Relaxed structures: Ba2In3Ga4Sn

In Ba2In3Ga4Sn, one Ga atom in 12 (site 2 of 3) was replaced by Li or Zn. All runs used one cell of 30 atoms, in which the atoms and the lattice relaxed.

Ba2In3Ga4Sn (C222), relaxed in r2SCAN:
{"group": "C222", "cell": {"a": 6.893, "b": 6.904, "c": 11.164}, "sites": [["Ba", "4k", 0.25, 0.25, 0.7432], ["Ga", "2c", 0, 0.5, 0.5], ["Ga", "2d", 0, 0, 0.5], ["Ga", "4k", 0.25, 0.25, 0.1322], ["In", "2a", 0, 0, 0], ["In", "4k", 0.25, 0.25, 0.3751], ["Sn", "2b", 0, 0.5, 0]]}

Ba2In3Ga4Sn (C222), relaxed in PBEsol:
{"group": "C222", "cell": {"a": 6.836, "b": 6.84, "c": 11.013}, "sites": [["Ba", "4k", 0.25, 0.25, 0.7432], ["Ga", "2c", 0, 0.5, 0.5], ["Ga", "2d", 0, 0, 0.5], ["Ga", "4k", 0.25, 0.25, 0.1322], ["In", "2a", 0, 0, 0], ["In", "4k", 0.25, 0.25, 0.3751], ["Sn", "2b", 0, 0.5, 0]]}

Li substituting for Ga (site 2 of 3) in Ba2In3Ga4Sn (C222), 1 in 12, relaxed in r2SCAN:
{"group": "C222", "cell": {"a": 6.881, "b": 20.704, "c": 11.192}, "sites": [["Ba", "4k", 0.25, 0.25, 0.2617], ["Ba", "8l", 0.2499, 0.415, 0.7468], ["Ga", "2c", 0, 0.5, 0.5], ["Ga", "4h", 0, 0.1601, 0.5], ["Ga", "4h", 0, 0.336, 0.5], ["Ga", "4k", 0.25, 0.25, 0.8643], ["Ga", "8l", 0.2491, 0.4162, 0.1315], ["In", "2a", 0, 0, 0], ["In", "4g", 0, 0.332, 0], ["In", "4k", 0.25, 0.25, 0.6184], ["In", "8l", 0.2439, 0.4175, 0.3731], ["Li", "2d", 0, 0, 0.5], ["Sn", "2b", 0, 0.5, 0], ["Sn", "4g", 0, 0.1675, 0]]}

Li substituting for Ga (site 2 of 3) in Ba2In3Ga4Sn (C222), 1 in 12, relaxed in PBEsol:
{"group": "C222", "cell": {"a": 6.812, "b": 20.472, "c": 11.067}, "sites": [["Ba", "4k", 0.25, 0.25, 0.2615], ["Ba", "8l", 0.2494, 0.415, 0.747], ["Ga", "2c", 0, 0.5, 0.5], ["Ga", "4h", 0, 0.1607, 0.5], ["Ga", "4h", 0, 0.3362, 0.5], ["Ga", "4k", 0.25, 0.25, 0.8633], ["Ga", "8l", 0.2494, 0.4161, 0.132], ["In", "2a", 0, 0, 0], ["In", "4g", 0, 0.332, 0], ["In", "4k", 0.25, 0.25, 0.6186], ["In", "8l", 0.2463, 0.4181, 0.3733], ["Li", "2d", 0, 0, 0.5], ["Sn", "2b", 0, 0.5, 0], ["Sn", "4g", 0, 0.1676, 0]]}

Zn substituting for Ga (site 2 of 3) in Ba2In3Ga4Sn (C222), 1 in 12, relaxed in r2SCAN:
{"group": "C222", "cell": {"a": 6.88, "b": 20.666, "c": 11.177}, "sites": [["Ba", "4k", 0.25, 0.25, 0.2585], ["Ba", "8l", 0.2497, 0.4164, 0.7438], ["Ga", "2c", 0, 0.5, 0.5], ["Ga", "4h", 0, 0.1649, 0.5], ["Ga", "4h", 0, 0.3353, 0.5], ["Ga", "4k", 0.25, 0.25, 0.8663], ["Ga", "8l", 0.2496, 0.4165, 0.1324], ["In", "2a", 0, 0, 0], ["In", "4g", 0, 0.3329, 0], ["In", "4k", 0.25, 0.25, 0.6225], ["In", "8l", 0.2476, 0.0818, 0.375], ["Sn", "2b", 0, 0.5, 0], ["Sn", "4g", 0, 0.1668, 0], ["Zn", "2d", 0, 0, 0.5]]}

Zn substituting for Ga (site 2 of 3) in Ba2In3Ga4Sn (C222), 1 in 12, relaxed in PBEsol:
{"group": "C222", "cell": {"a": 6.816, "b": 20.469, "c": 11.033}, "sites": [["Ba", "4k", 0.25, 0.25, 0.2583], ["Ba", "8l", 0.2496, 0.4164, 0.7437], ["Ga", "2c", 0, 0.5, 0.5], ["Ga", "4h", 0, 0.1653, 0.5], ["Ga", "4h", 0, 0.3352, 0.5], ["Ga", "4k", 0.25, 0.25, 0.8663], ["Ga", "8l", 0.2497, 0.4165, 0.1327], ["In", "2a", 0, 0, 0], ["In", "4g", 0, 0.333, 0], ["In", "4k", 0.25, 0.25, 0.6229], ["In", "8l", 0.2468, 0.0817, 0.3752], ["Sn", "2b", 0, 0.5, 0], ["Sn", "4g", 0, 0.1668, 0], ["Zn", "2d", 0, 0, 0.5]]}
